Orthorhombic InAl3Sb2As2 from first principles

This crystal was modelled from GaAl3As4 (Amm2; itself made from AlAs by substitution) by replacing 50% of the As by Sb in an ordered pattern, then replacing Ga by In.

The geometry is from PBEsol (VASP, 520 eV cutoff) under symmetry constraints. Single-point runs followed with G0W0@PBE (VASP). Values from the machine-learned potential MACE-MPA-0 follow a separate relaxation.

Computing times, on virtual CPUs of a shared server
Method | k-points | One run
PBEsol (VASP) | 6×4×4 | not given
r2SCAN+D3(BJ) (VASP) | 6×4×4 | not given
PBE0 (PySCF) | 4×2×2 | 75 min on 1 CPU
G0W0@PBE (VASP) | 3×2×2 | not given
MACE-MPA-0 | n/a | under 1 s on 1 CPU
One run is the wall time to compute the 8-atom cell from scratch, at fixed geometry with those k-points, plus any analysis of its bands, orbitals and charges, which differs between methods.

The G0W0@PBE gap is rough, as its k-mesh is coarse. The hardness isn't simulated, but is estimated as 0.151 times the shear modulus, by Teter's empirical rule. In tests on known covalent crystals, that was typically within 20% of the measured hardness, and at times 50% off. It leaves out the hardening of real samples by alloying, dopants and other defects.

The crystal is orthorhombic (Amm2). Its primitive cell in POSCAR format:
InAl3Sb2As2
1.0
-4.2479 0 0
0 4.2651 -6.013
0 -4.2651 -6.013
Al In Sb As
3 1 2 2
Direct
0 0.0093 0.0093
0.5 0.4915 0.9897
0.5 0.9897 0.4915
0 0.5098 0.5098
0.5 0.8748 0.8748
0.5 0.3656 0.3656
0 0.3698 0.8895
0 0.8895 0.3698

At 0 K, PBEsol finds no imaginary vibration at the zone centre.

Property | PBEsol | G0W0@PBE | MACE-MPA-0
Band gap (eV) | 0.29 | 0.92 | n/a
Formation energy (eV/atom) | −0.197 | n/a | −0.246
Volume per atom (Å³) | 27.24 | n/a | 27.86
Bulk modulus (GPa) | 58 | n/a | 54
Vickers hardness estimate (GPa) | 4.5 | n/a | 3.8

The PBEsol gap is so narrow that the bands may be crossed or inverted. The hybrid PBE0 in the program PySCF disagrees on the band gap, giving 1.67 eV.